Relaxed structures: SiC

In SiC, a fraction x of the C atoms was replaced by Ge. Every composition used one cell of 8 atoms with 4 of these sites, and the atoms and the lattice relaxed.

SiC (F-43m), relaxed in OFR2 (VASP):
{"group": "F-43m", "cell": {"a": 4.369}, "sites": [["C", "4d", 0.25, 0.25, 0.75], ["Si", "4a", 0, 0, 0]]}

Si4GeC3 (P-43m), relaxed in LDA (GPAW):
{"group": "P-43m", "cell": {"a": 4.633}, "sites": [["C", "3d", 0, 0, 0.5], ["Ge", "1b", 0.5, 0.5, 0.5], ["Si", "4e", 0.2265, 0.2265, 0.7735]]}

Si4GeC3 (P-43m), relaxed in OFR2 (VASP):
{"group": "P-43m", "cell": {"a": 4.668}, "sites": [["C", "3d", 0, 0, 0.5], ["Ge", "1b", 0.5, 0.5, 0.5], ["Si", "4e", 0.2281, 0.2281, 0.7719]]}

Si2GeC (P-4m2), relaxed in OFR2 (VASP):
{"group": "P-4m2", "cell": {"a": 3.452, "c": 5.06}, "sites": [["C", "1d", 0, 0, 0.5], ["Ge", "1b", 0.5, 0.5, 0], ["Si", "2g", 0, 0.5, 0.3002]]}

Si4Ge3C (P-43m), relaxed in OFR2 (VASP):
{"group": "P-43m", "cell": {"a": 5.234}, "sites": [["C", "1a", 0, 0, 0], ["Ge", "3c", 0, 0.5, 0.5], ["Si", "4e", 0.2233, 0.2233, 0.2233]]}
